Relaxed structures: TiPt3Te8

One point defect at a time was put into TiPt3Te8: Te vacancy (site 1 of 4); Ti-on-Pt antisite (site 1 of 2). The perfect cell has 36 atoms. Its lattice was held, and the atoms relaxed.

A neutral Te vacancy (site 1 of 4) in TiPt3Te8 (P-3m1), 36-atom cell, relaxed in r2SCAN+D3(BJ):
{"group": "P31m", "cell": {"a": 6.92, "c": 22.296}, "sites": [["Pt", "3c", 0, 0.6621, 0.2627], ["Pt", "3c", 0, 0.6647, 0.4995], ["Pt", "3c", 0, 0.6663, 0.7391], ["Te", "1a", 0, 0, 0.4341], ["Te", "1a", 0, 0, 0.6773], ["Te", "1a", 0, 0, 0.9291], ["Te", "2b", "1/3", "2/3", 0.2008], ["Te", "2b", "1/3", "2/3", 0.4382], ["Te", "2b", "1/3", "2/3", 0.6781], ["Te", "2b", "1/3", "2/3", 0.9288], ["Te", "3c", 0, 0.3168, 0.3206], ["Te", "3c", 0, 0.3308, 0.5608], ["Te", "3c", 0, 0.333, 0.8013], ["Te", "3c", 0, 0.3332, 0.0723], ["Ti", "3c", 0, 0.6652, 0.0008]]}

A neutral Te vacancy (site 1 of 4) in TiPt3Te8 (P-3m1), 36-atom cell, relaxed in rVV10:
{"group": "P31m", "cell": {"a": 7.057, "c": 22.741}, "sites": [["Pt", "3c", 0, 0.6624, 0.2598], ["Pt", "3c", 0, 0.6645, 0.4993], ["Pt", "3c", 0, 0.6663, 0.7415], ["Te", "1a", 0, 0, 0.4341], ["Te", "1a", 0, 0, 0.6794], ["Te", "1a", 0, 0, 0.9302], ["Te", "2b", "1/3", "2/3", 0.1978], ["Te", "2b", "1/3", "2/3", 0.4375], ["Te", "2b", "1/3", "2/3", 0.68], ["Te", "2b", "1/3", "2/3", 0.9295], ["Te", "3c", 0, 0.3166, 0.3183], ["Te", "3c", 0, 0.3306, 0.5611], ["Te", "3c", 0, 0.3327, 0.8038], ["Te", "3c", 0, 0.333, 0.0719], ["Ti", "3c", 0, 0.6644, 0.0011]]}

A neutral Ti-on-Pt antisite (site 1 of 2) in TiPt3Te8 (P-3m1), 36-atom cell, relaxed in r2SCAN+D3(BJ):
{"group": "P31m", "cell": {"a": 6.92, "c": 22.296}, "sites": [["Pt", "1a", 0, 0, 0.5043], ["Pt", "1a", 0, 0, 0.7388], ["Pt", "2b", "1/3", "2/3", 0.2634], ["Pt", "2b", "1/3", "2/3", 0.5038], ["Pt", "2b", "1/3", "2/3", 0.739], ["Te", "3c", 0, 0.3314, 0.442], ["Te", "3c", 0, 0.3335, 0.678], ["Te", "3c", 0, 0.3336, 0.9237], ["Te", "3c", 0, 0.3418, 0.1969], ["Te", "3c", 0, 0.6662, 0.3274], ["Te", "3c", 0, 0.6665, 0.5652], ["Te", "3c", 0, 0.6667, 0.8009], ["Te", "3c", 0, 0.6677, 0.0662], ["Ti", "1a", 0, 0, 0.2579], ["Ti", "1a", 0, 0, 0.9958], ["Ti", "2b", "1/3", "2/3", 0.995]]}

A neutral Ti-on-Pt antisite (site 1 of 2) in TiPt3Te8 (P-3m1), 36-atom cell, relaxed in rVV10:
{"group": "P31m", "cell": {"a": 7.057, "c": 22.741}, "sites": [["Pt", "1a", 0, 0, 0.5034], ["Pt", "1a", 0, 0, 0.7409], ["Pt", "2b", "1/3", "2/3", 0.2608], ["Pt", "2b", "1/3", "2/3", 0.503], ["Pt", "2b", "1/3", "2/3", 0.7412], ["Te", "3c", 0, 0.3316, 0.4408], ["Te", "3c", 0, 0.3336, 0.6797], ["Te", "3c", 0, 0.3337, 0.9254], ["Te", "3c", 0, 0.3388, 0.1945], ["Te", "3c", 0, 0.6667, 0.5648], ["Te", "3c", 0, 0.6668, 0.8033], ["Te", "3c", 0, 0.667, 0.3252], ["Te", "3c", 0, 0.6677, 0.0665], ["Ti", "1a", 0, 0, 0.2559], ["Ti", "1a", 0, 0, 0.997], ["Ti", "2b", "1/3", "2/3", 0.996]]}
